Relaxed structures: WGeSi

One point defect at a time was put into WGeSi: Si vacancy (next to 5 Ge and 5 W); Ge vacancy (next to 2 Ge, 3 Si and 5 W); W vacancy (next to 8 Ge and 2 Si). The perfect cell has 36 atoms. Its lattice was held, and the atoms relaxed.

WGeSi (Cm), relaxed in r2SCAN:
{"group": "Cm", "cell": {"a": 8.627, "b": 3.268, "c": 12.657, "beta": 106.86}, "sites": [["Ge", "2a", 0.0016, 0.5, 0.1691], ["Ge", "2a", 0.2543, 0, 0.919], ["Ge", "2a", 0.4972, 0, 0.8331], ["Ge", "2a", 0.4992, 0.5, 0.6616], ["Si", "2a", 0.2446, 0, 0.5794], ["Si", "2a", 0.2469, 0.5, 0.0874], ["Si", "2a", 0.2515, 0.5, 0.4148], ["Si", "2a", 0.5, 0.5, 0.3372], ["W", "2a", 0.0034, 0, 0.0037], ["W", "2a", 0.249, 0.5, 0.7454], ["W", "2a", 0.2526, 0, 0.2534], ["W", "2a", 0.4998, 0, 0.4959]]}

WGeSi (Cm), relaxed in PBEsol:
{"group": "Cm", "cell": {"a": 8.631, "b": 3.255, "c": 12.629, "beta": 107.14}, "sites": [["Ge", "2a", 0.0012, 0.5, 0.1691], ["Ge", "2a", 0.2539, 0, 0.9189], ["Ge", "2a", 0.4976, 0, 0.8331], ["Ge", "2a", 0.4987, 0.5, 0.6619], ["Si", "2a", 0.0003, 0, 0.3369], ["Si", "2a", 0.245, 0, 0.5795], ["Si", "2a", 0.2473, 0.5, 0.0871], ["Si", "2a", 0.2512, 0.5, 0.415], ["W", "2a", 0.0034, 0, 0.0036], ["W", "2a", 0.249, 0.5, 0.7454], ["W", "2a", 0.2525, 0, 0.2534], ["W", "2a", 0.4998, 0, 0.496]]}

A neutral Si vacancy (next to 5 Ge and 5 W) in WGeSi (Cm), 36-atom cell, relaxed in r2SCAN:
35
Lattice="4.3134 -4.9014 -0.0094 -4.3134 -4.9014 0.0094 3.6451 0 -12.1203" pbc="T T T"
Ge 1.171 -6.444 -11.271
Ge 1.171 -3.358 -11.271
Ge 5.478 -4.901 -11.153
Ge 3.043 -4.901 -10.153
Ge 3.061 -8.157 -10.1
Ge 3.061 -1.645 -10.1
W 4.889 -6.536 -9.025
W 0.568 -4.901 -9.004
W 4.889 -3.266 -9.025
Ge 2.422 -6.533 -8.03
Ge -1.887 -4.901 -8.011
Ge 2.422 -3.27 -8.03
Si 0.002 -6.542 -7.002
Si 4.311 -4.901 -7.028
Si 0.002 -3.261 -7.002
W 1.81 -8.173 -6.015
W 1.822 -4.901 -6.013
W 1.81 -1.629 -6.015
Si 3.666 -6.528 -5.015
Si -0.653 -4.901 -5.018
Si 3.666 -3.275 -5.015
Si 1.206 -6.523 -4.052
Si 1.206 -3.279 -4.052
Si -3.056 -4.901 -4.018
W -1.238 -6.592 -3.13
W 3.014 -4.901 -3.072
W -1.238 -3.211 -3.13
Ge 0.673 -8.249 -1.996
Ge 0.427 -4.901 -1.971
Ge 0.673 -1.554 -1.996
Si 2.49 -6.581 -1.089
Si 2.49 -3.222 -1.089
W 0.031 -6.581 0
W 4.216 -4.901 -0.028
W 0.031 -3.222 0

A neutral Si vacancy (next to 5 Ge and 5 W) in WGeSi (Cm), 36-atom cell, relaxed in PBEsol:
35
Lattice="4.3153 -4.8822 -0.0182 -4.3153 -4.8822 0.0182 3.6717 0 -12.0834" pbc="T T T"
Ge 1.197 -6.415 -11.235
Ge 1.197 -3.349 -11.235
Ge 5.501 -4.882 -11.123
Ge 3.079 -8.124 -10.071
Ge 3.065 -4.882 -10.116
Ge 3.079 -1.64 -10.071
W 4.908 -6.512 -9.007
W 0.585 -4.882 -8.978
W 4.908 -3.253 -9.007
Ge 2.441 -6.507 -8.009
Ge -1.87 -4.882 -7.982
Ge 2.441 -3.257 -8.009
Si 0.014 -6.516 -6.979
Si 4.326 -4.882 -7.014
Si 0.014 -3.249 -6.979
W 1.824 -8.141 -5.996
W 1.836 -4.882 -5.995
W 1.824 -1.623 -5.996
Si 3.681 -6.502 -5.006
Si -0.639 -4.882 -4.998
Si 3.681 -3.262 -5.006
Si 1.213 -6.499 -4.033
Si -3.051 -4.882 -3.998
Si 1.213 -3.266 -4.033
W -1.231 -6.564 -3.11
W 3.024 -4.882 -3.064
W -1.231 -3.2 -3.11
Ge 0.685 -8.222 -1.986
Ge 0.435 -4.882 -1.964
Ge 0.685 -1.543 -1.986
Si 2.489 -6.548 -1.088
Si 2.489 -3.216 -1.088
W 0.027 -6.553 -0.003
W 4.216 -4.882 -0.036
W 0.027 -3.212 -0.003

A neutral Ge vacancy (next to 2 Ge, 3 Si and 5 W) in WGeSi (Cm), 36-atom cell, relaxed in r2SCAN:
35
Lattice="4.3134 -4.9014 -0.0094 -4.3134 -4.9014 0.0094 3.6451 0 -12.1203" pbc="T T T"
Ge 1.151 -6.552 -11.124
Ge 5.483 -4.901 -11.095
Ge 1.151 -3.25 -11.124
Ge 3.039 -4.901 -10.09
Ge 3.043 -8.272 -9.946
Ge 3.043 -1.531 -9.946
W 4.853 -6.561 -9.079
W 4.853 -3.241 -9.079
W 0.63 -4.901 -9.048
Ge 2.429 -6.582 -7.99
Ge 2.429 -3.221 -7.99
Si -0.064 -6.444 -7.072
Si 4.491 -4.901 -7.112
Si -0.064 -3.358 -7.072
W 1.804 -8.135 -5.974
W 1.837 -4.901 -6.008
W 1.804 -1.667 -5.974
Si 3.672 -6.523 -5.077
Si -0.685 -4.901 -5.097
Si 3.672 -3.279 -5.077
Si 1.216 -6.537 -4.111
Si 5.537 -4.901 -4.11
Si 1.216 -3.266 -4.111
W -1.253 -6.531 -3.064
W 3.048 -4.901 -3.074
W -1.253 -3.272 -3.064
Ge 0.607 -8.163 -2.061
Ge 0.607 -1.64 -2.061
Ge 0.608 -4.901 -2.044
Si 2.503 -6.533 -1.045
Si -1.816 -4.901 -1.046
Si 2.503 -3.269 -1.045
W 4.301 -4.901 -0.075
W -0.023 -6.537 -0.049
W -0.023 -3.266 -0.049

A neutral Ge vacancy (next to 2 Ge, 3 Si and 5 W) in WGeSi (Cm), 36-atom cell, relaxed in PBEsol:
35
Lattice="4.3153 -4.8822 -0.0182 -4.3153 -4.8822 0.0182 3.6717 0 -12.0834" pbc="T T T"
Ge 1.179 -6.528 -11.082
Ge 5.509 -4.882 -11.07
Ge 1.179 -3.237 -11.082
Ge 3.065 -4.882 -10.058
Ge 3.062 -8.243 -9.91
Ge 3.062 -1.521 -9.91
W 4.878 -6.534 -9.054
W 4.878 -3.231 -9.054
W 0.651 -4.882 -9.018
Ge 2.451 -6.548 -7.969
Ge 2.451 -3.217 -7.969
Si -0.059 -6.414 -7.053
Si 4.507 -4.882 -7.098
Si -0.059 -3.351 -7.053
W 1.817 -8.105 -5.962
W 1.848 -4.882 -5.991
W 1.817 -1.66 -5.962
Si 3.687 -6.498 -5.072
Si -0.672 -4.882 -5.073
Si 3.687 -3.266 -5.072
Si 1.222 -6.511 -4.096
Si 5.545 -4.882 -4.104
Si 1.222 -3.253 -4.096
W -1.248 -6.505 -3.051
W 3.055 -4.882 -3.069
W -1.248 -3.259 -3.051
Ge 0.613 -8.132 -2.054
Ge 0.613 -1.633 -2.054
Ge 0.614 -4.882 -2.037
Si 2.503 -6.507 -1.044
Si -1.819 -4.882 -1.034
Si 2.503 -3.257 -1.044
W 4.305 -4.882 -0.078
W -0.022 -6.513 -0.046
W -0.022 -3.252 -0.046

A neutral W vacancy (next to 8 Ge and 2 Si) in WGeSi (Cm), 36-atom cell, relaxed in r2SCAN:
35
Lattice="4.3134 -4.9014 -0.0094 -4.3134 -4.9014 0.0094 3.6451 0 -12.1203" pbc="T T T"
Ge 1.167 -6.544 -11.107
Ge 5.458 -4.901 -11.146
Ge 1.167 -3.259 -11.107
Ge 3.134 -8.214 -10.073
Ge 3.003 -4.901 -10.114
Ge 3.134 -1.589 -10.073
W 4.88 -6.5 -9.036
W 4.88 -3.303 -9.036
Ge 2.335 -6.486 -8.05
Ge -1.82 -4.901 -8.011
Ge 2.335 -3.317 -8.05
Si -0.008 -6.563 -7.024
Si 4.325 -4.901 -7.021
Si -0.008 -3.239 -7.024
W 1.824 -8.18 -6.012
W 1.805 -4.901 -6.007
W 1.824 -1.623 -6.012
Si 3.655 -6.548 -5.046
Si -0.652 -4.901 -5.022
Si 3.655 -3.255 -5.046
Si 1.226 -6.547 -4.087
Si -3.076 -4.901 -4.078
Si 1.226 -3.256 -4.087
W -1.255 -6.54 -3.067
W 3.054 -4.901 -3.08
W -1.255 -3.263 -3.067
Ge 0.6 -4.901 -2.055
Ge 0.605 -8.163 -2.049
Ge 0.605 -1.64 -2.049
Si -1.814 -4.901 -1.055
Si 2.5 -6.553 -1.046
Si 2.5 -3.25 -1.046
W 4.303 -4.901 -0.064
W -0.027 -6.527 -0.049
W -0.027 -3.276 -0.049

A neutral W vacancy (next to 8 Ge and 2 Si) in WGeSi (Cm), 36-atom cell, relaxed in PBEsol:
35
Lattice="4.3153 -4.8822 -0.0182 -4.3153 -4.8822 0.0182 3.6717 0 -12.0834" pbc="T T T"
Ge 1.194 -6.516 -11.061
Ge 5.489 -4.882 -11.115
Ge 1.194 -3.249 -11.061
Ge 3.029 -4.882 -10.084
Ge 3.157 -8.186 -10.038
Ge 3.157 -1.578 -10.038
W 4.902 -6.472 -9.014
W 4.902 -3.293 -9.014
Ge 2.353 -6.455 -8.033
Ge -1.805 -4.882 -7.978
Ge 2.353 -3.309 -8.033
Si 0.003 -6.534 -7.006
Si 4.337 -4.882 -7.005
Si 0.003 -3.23 -7.006
W 1.837 -8.146 -5.995
W 1.819 -4.882 -5.987
W 1.837 -1.618 -5.995
Si 3.67 -6.523 -5.039
Si -0.64 -4.882 -5.006
Si 3.67 -3.241 -5.039
Si 1.232 -6.521 -4.072
Si -3.071 -4.882 -4.055
Si 1.232 -3.243 -4.072
W -1.249 -6.514 -3.053
W 3.062 -4.882 -3.074
W -1.249 -3.25 -3.053
Ge 0.612 -8.131 -2.042
Ge 0.606 -4.882 -2.048
Ge 0.612 -1.633 -2.042
Si 2.499 -6.528 -1.044
Si -1.816 -4.882 -1.043
Si 2.499 -3.236 -1.044
W 4.305 -4.882 -0.073
W -0.026 -6.503 -0.047
W -0.026 -3.262 -0.047
